Relaxed structures: Cu

Films of Cu with (311) faces were cut to different thicknesses. Each has the bulk's composition, and bare surfaces. The in-plane lattice was held at the bulk's, and all atoms relaxed.

The (311) surface of Cu (Fm-3m), 4.3 Å film, relaxed in PBEsol:
4
Lattice="4.3629 0 0 -0.7271 2.4117 0 0 0 16.2275" pbc="T T F"
Cu 1.486 1.764 6.649
Cu 3.678 1.109 7.507
Cu 1.412 0.426 8.721
Cu 2.877 2.183 9.579

The (311) surface of Cu (Fm-3m), 7.5 Å film, relaxed in PBEsol:
7
Lattice="4.3629 0 0 -0.7271 2.4117 0 0 0 19.4551" pbc="T T F"
Cu 1.453 1.753 6.608
Cu 3.634 1.096 7.536
Cu 1.433 0.432 8.661
Cu 2.909 2.192 9.728
Cu 0.748 1.541 10.794
Cu 2.91 0.877 11.919
Cu 0.729 0.22 12.847

The (311) surface of Cu (Fm-3m), 10.8 Å film, relaxed in PBEsol:
10
Lattice="4.3629 0 0 -0.7271 2.4117 0 0 0 22.6826" pbc="T T F"
Cu 1.456 1.754 6.624
Cu 3.637 1.097 7.551
Cu 1.434 0.432 8.668
Cu 2.904 2.191 9.734
Cu 0.725 1.534 10.802
Cu 2.911 0.878 11.88
Cu 0.732 0.221 12.949
Cu 2.201 1.979 14.014
Cu -0.001 1.315 15.131
Cu 2.18 0.657 16.059

The (311) surface of Cu (Fm-3m), 14.0 Å film, relaxed in PBEsol:
13
Lattice="4.3629 0 0 -0.7271 2.4117 0 0 0 25.9101" pbc="T T F"
Cu 1.455 1.754 6.619
Cu 3.638 1.097 7.543
Cu 1.429 0.431 8.668
Cu 2.901 2.19 9.729
Cu 0.724 1.534 10.807
Cu 2.907 0.877 11.881
Cu 0.727 0.219 12.955
Cu 2.183 1.974 14.029
Cu 0.004 1.317 15.103
Cu 2.189 0.66 16.181
Cu 0.025 0.008 17.243
Cu 1.452 1.753 18.367
Cu 3.635 1.096 19.291
